Al5N3As2 (I4/mmm)

Al5N3As2 was modelled from In5N3As2 (I4/mmm; itself made from InN by substitution) by replacing In by Al.

The geometry is from r2SCAN (VASP, 520 eV cutoff) under symmetry constraints. Single-point runs followed with MS-B86bl (VASP). Values from PBEsol (VASP) follow a separate relaxation.

Computing times, on virtual CPUs of a shared Intel Xeon server
Method | k-points | One run
r2SCAN (VASP) | 9×9×9 | 2.8 min on 2 CPUs
PBEsol (VASP) | 9×9×9 | 1.9 min on 1 CPU
rSCAN (VASP) | 9×9×9 | 7.2 min on 1 CPU
MS-B86bl (VASP) | 9×9×9 | 4.8 min on 1 CPU
HSE06 (VASP) | 10×10×10 | 58 min on 16 CPUs
One run is the wall time to compute the 10-atom cell from scratch, at fixed geometry with those k-points, plus any analysis of its bands, orbitals and charges, which differs between methods. HSE06 (VASP) takes its exact exchange from every second k-point along each axis.

A machine-learned potential finds that this structure, once disturbed, distorts and gains at least 109 meV per atom. Optical values are for the mean permittivity over polarisations, from direct transitions, broadened by 0.1 eV or more, and lack excitons, local fields and phonons. They have a k-mesh of their own (12×12×12), which can leave them a few per cent off. Free electrons have Gaussian fillings of 0.2 eV here, and an assumed damping of 0.1 eV. In tests on known metals, the reflectance of orange or red light was typically 5 points off, but up to 30 in coloured ones such as copper and gold. In tests on known crystals, the index and extinction at 193 nm were typically 0.1 off, and at times 0.6. MS-B86bl is a meta-GGA “made simple”, meant for molecules on metals.

The crystal is tetragonal (I4/mmm). Its primitive cell in extended XYZ format, in Å:
10
Lattice="0 -3.198 0 -3.198 0 0 1.599 -1.599 -12.71" pbc="T T T"
N -1.599 -1.599 0
N -1.599 -1.599 -5.36
N 0 -3.198 -7.35
As 0 -3.198 -2.675
As -1.599 -1.599 -10.035
Al 0 -3.198 -10.807
Al 0 0 0
Al -1.599 -1.599 -1.903
Al 0 -3.198 -5.449
Al -1.599 -1.599 -7.261

At 0 K, PBEsol finds it unstable, with imaginary vibration at the zone centre (down to 244i cm⁻¹).

Property | Method and value
Formation energy (eV/atom) | r2SCAN gives −0.345, PBEsol gives −0.315
Volume per atom (Å³) | r2SCAN gives 13.00, PBEsol gives 13.00
Reflectance at 589 nm (%) | r2SCAN gives 24.7, PBEsol gives 34.9, MS-B86bl gives 29.3
Refractive index at 589 nm | r2SCAN gives 2.75, PBEsol gives 3.40, MS-B86bl gives 3.04
Extinction coefficient at 193 nm | r2SCAN gives 2.31, PBEsol gives 1.89, MS-B86bl gives 2.13

It has no band gap in r2SCAN. It has none in HSE06 either. With 12×12×12 k-points in place of 9×9×9, r2SCAN gives an extinction coefficient at 193 nm of 2.11. The machine-learned potential SevenNet-l3i5 has no result, as it relaxes the crystal to another structure.